Relaxed structures: LiBaBi

In LiBaBi, every Li atom was replaced by Ag or Hg. Each began in the structure of LiBaBi, and the atoms and the lattice relaxed within its symmetry.

AgBaBi (P-6m2), relaxed in PBEsol (VASP):
{"group": "P-6m2", "cell": {"a": 4.873, "c": 4.768}, "sites": [["Ag", "1b", 0, 0, 0.5], ["Ba", "1e", "2/3", "1/3", 0], ["Bi", "1d", "1/3", "2/3", 0.5]]}

HgBaBi (P-6m2), unstable to distortion according to a learned potential, relaxed in PBEsol (VASP):
{"group": "P-6m2", "cell": {"a": 5.07, "c": 4.729}, "sites": [["Ba", "1e", "2/3", "1/3", 0], ["Bi", "1d", "1/3", "2/3", 0.5], ["Hg", "1b", 0, 0, 0.5]]}
